Crystal record: LaLuAl2O6 (P4/nbm)

LaLuAl2O6 was derived from LaYAl2O6 (I-42m; itself made from LaAlO3 by substitution) by replacing Y by Bi, then rearranging the Bi and La atoms into a pattern of space group P4/nbm, then replacing Bi by Lu.

We optimised the atoms and lattice with plane-wave PBEsol in our DFT code, keeping the symmetry. We then ran the hybrid HSE06@PBE (GPAW) and r2SCAN (our DFT code) on the result. For comparison we relaxed it with the machine-learned potential MACE-MPA-0.

Computing times, on virtual CPUs of a shared Intel Xeon (Granite Rapids) server
Method | k-points | One run
PBEsol (our DFT code) | 6×6×4 | 2 min on 1 CPU
r2SCAN (our DFT code) | 6×6×4 | 84 s on 1 CPU
HSE06@PBE (GPAW) | 3×3×2 | not given
MACE-MPA-0 | n/a | under 1 s on 1 CPU
One run is the wall time to compute the 20-atom cell from scratch, at fixed geometry with those k-points, plus any analysis of its bands, orbitals and charges, which differs between methods.

A machine-learned potential finds that this structure, once disturbed, distorts and gains at least 27 meV per atom.

The crystal is tetragonal, P4/nbm (No. 125, origin choice 1), with a = 5.249 Å, c = 7.498 Å. Its sites are O 8m (0.304, 0.196, 0.261), 2b (0, 0, 1/2), 2a (0, 0, 0); Al 4g (0, 0, 0.257); Lu 2d (0, 1/2, 1/2); La 2c (0, 1/2, 0). Lu has 4 O at 2.31 Å.

At 0 K, MACE-MPA-0 finds it unstable, with imaginary vibration at the zone centre (down to 178i cm⁻¹).

Property | Method and value
Band gap (eV) | PBEsol gives 3.43, HSE06@PBE gives 5.26, r2SCAN gives 4.02
Formation energy (eV/atom) | PBEsol gives −3.330, MACE-MPA-0 gives −3.423
Volume per atom (Å³) | PBEsol gives 10.33, MACE-MPA-0 gives 10.59
Harmonic-mean electron mass (m_e) | PBEsol gives 0.639, r2SCAN gives 0.641
Harmonic-mean hole mass (m_e) | PBEsol gives 1.13, r2SCAN gives 1.17

In PBEsol the gap is direct; the valence edge is mainly O p; the conduction edge is mainly La d and Lu d.